Relaxed structures: RuCo3Si4

One point defect at a time was put into RuCo3Si4: Si vacancy; Co vacancy (site 1 of 2); Ru-on-Co antisite (site 2 of 2). The perfect cell has 32 atoms. Its lattice was held, and the atoms relaxed.

RuCo3Si4 (P4/mmm), relaxed in PBEsol (VASP):
{"group": "P4/mmm", "cell": {"a": 5.537, "c": 2.855}, "sites": [["Co", "1a", 0, 0, 0], ["Co", "2f", 0, 0.5, 0], ["Ru", "1c", 0.5, 0.5, 0], ["Si", "4k", 0.2402, 0.2402, 0.5]]}

A neutral Si vacancy in RuCo3Si4 (P4/mmm), 32-atom cell, spin-polarized, relaxed in PBEsol (VASP) (doubtful: the result may have an error that comes from the set-up or the analysis):
{"group": "Imm2", "cell": {"a": 7.83, "b": 11.422, "c": 7.83}, "sites": [["Co", "4d", 0, 0.123, 0.0038], ["Co", "4d", 0, 0.3614, 0.999], ["Co", "8e", 0.2386, 0.3685, 0.246], ["Co", "8e", 0.2456, 0.3784, 0.7533], ["Ru", "4d", 0, 0.1265, 0.4971], ["Ru", "4d", 0, 0.3766, 0.5034], ["Si", "2a", 0, 0, 0.2421], ["Si", "2b", 0, 0.5, 0.2365], ["Si", "2b", 0, 0.5, 0.7674], ["Si", "4c", 0.2369, 0, 0.9859], ["Si", "4c", 0.2424, 0.5, 0.0091], ["Si", "4d", 0, 0.2418, 0.7574], ["Si", "4d", 0, 0.2444, 0.2447], ["Si", "8e", 0.2437, 0.2469, 0.999]]}

A neutral Co vacancy (site 1 of 2) in RuCo3Si4 (P4/mmm), 32-atom cell, spin-polarized, relaxed in PBEsol (VASP):
{"group": "Fmmm", "cell": {"a": 11.074, "b": 11.074, "c": 11.422}, "sites": [["Co", "4b", 0, 0, 0.5], ["Co", "8d", 0.25, 0, 0.25], ["Co", "8e", 0.25, 0.25, 0], ["Co", "8f", 0.25, 0.25, 0.25], ["Co", "8g", 0.2459, 0, 0.5], ["Co", "8i", 0, 0, 0.2469], ["Ru", "8c", 0, 0.25, 0.25], ["Ru", "8h", 0, 0.2498, 0.5], ["Si", "32p", 0.1268, 0.1168, 0.1207], ["Si", "32p", 0.1304, 0.1213, 0.3734]]}

A neutral Ru-on-Co antisite (site 2 of 2) in RuCo3Si4 (P4/mmm), 32-atom cell, relaxed in PBEsol (VASP):
{"group": "I4/mmm", "cell": {"a": 7.83, "c": 11.422}, "sites": [["Co", "2b", 0, 0, 0.5], ["Co", "4e", 0, 0, 0.2409], ["Co", "8f", 0.25, 0.25, 0.25], ["Co", "8h", 0.2498, 0.2498, 0.5], ["Ru", "2a", 0, 0, 0], ["Ru", "4c", 0, 0.5, 0], ["Ru", "4d", 0, 0.5, 0.25], ["Si", "16n", 0, 0.2371, 0.3748], ["Si", "16n", 0, 0.2475, 0.1283]]}
